Magnetic moments of ErGdFe4 (P-3m1)

The starting structure is that of ErMn2 (C2/m), with the Er on one of its sites replaced by Gd, and Mn replaced by Fe.

Method
VASP relaxed the atoms and the lattice in PBE+U, with PBE PAW potentials (Fe_pv, Gd, Er_3), a 520 eV cutoff, Gaussian smearing of 0.1 eV, U = 6 eV on Gd f and 6×6×3 k-points along the computed cell's own vectors. The spins are collinear and spin–orbit coupling is left out, so no moment has an orbital part. An atom's moment is the part within a sphere round it, so the atoms' moments needn't add up to the cell's. In a test, such moments on V to Ni lay typically 0.2 to 0.4 μB from measured ordered moments. In a test, a search of spin orders like the one below ended with antiparallel spins for three in four known antiferromagnets, and with parallel ones for seven in eight ferromagnets.

Computing times, on virtual CPUs of a shared Intel Xeon server
Method | k-points | Work | Runs | Total CPU time
PBE+U (VASP) | 6×6×3 | 1 cell of 12 atoms, relaxed | 8 | 28 h
A total includes any relaxation, mostly from another method's geometry, and further runs for band edges, spin states, other properties or references, whose cells and meshes can differ.

The 4f electrons of Er are frozen in the core, as in Er³⁺, so no computed moment includes theirs. By Hund's rules the free ion has 9 μB, from spin and orbit together, and a crystal's field can lower that. The PBE+U formation energy is against the pure elements, each relaxed by the same method, and has no fitted corrections. In a test on known compounds, such values lay typically 0.05 eV per atom from measured enthalpies, and over 0.18 in one case of ten. It doesn't show whether the crystal is stable against other compounds.

Structure
The crystal is trigonal, P-3m1 (No. 164), with a = 5.177 Å, c = 8.359 Å. These and the sites are of the conventional cell, and the computed one has 12 atoms.

Element | Site | Position | Spin moment in PBE+U, without the 4f electrons of Er (μB)
Fe | 1a | 0, 0, 0 | −2.03
Fe | 1b | 0, 0, 1/2 | −2.21
Fe | 6i | 0.3293, 0.1647, 0.2452 | −2.12
Gd | 2d | 1/3, 2/3, 0.4367 | 7.18
Er | 2d | 1/3, 2/3, 0.0609 | 0.65

Results
Net spin moment of the 12-atom cell, without the 4f electrons of Er: PBE+U gives 0.33 μB
Formation energy: PBE+U gives −0.060 eV/atom
Volume: PBE+U gives 16.17 Å³ per atom

In PBE+U the state given has antiparallel spins that don't cancel, and no gap or one of under 0.1 eV. Its spins started with sizes of 3 μB on Fe and 7 μB on Gd. The crystal was first relaxed from a start with the spin of Gd opposed to those of the 3d metals, and one other pattern of signs was then tried at that geometry. The first state is the one given. The other had antiparallel spins that don't cancel, with a net moment of 28.60 μB for this cell, and lay 69 meV per atom of Fe or Gd above it. An order that wasn't tried may lie lower. The relaxation kept the symmetry of the atoms and their starting spins. Any distortions of under 0.02 Å were then averaged out. The crystal started in the space group C2/m and ended in P-3m1.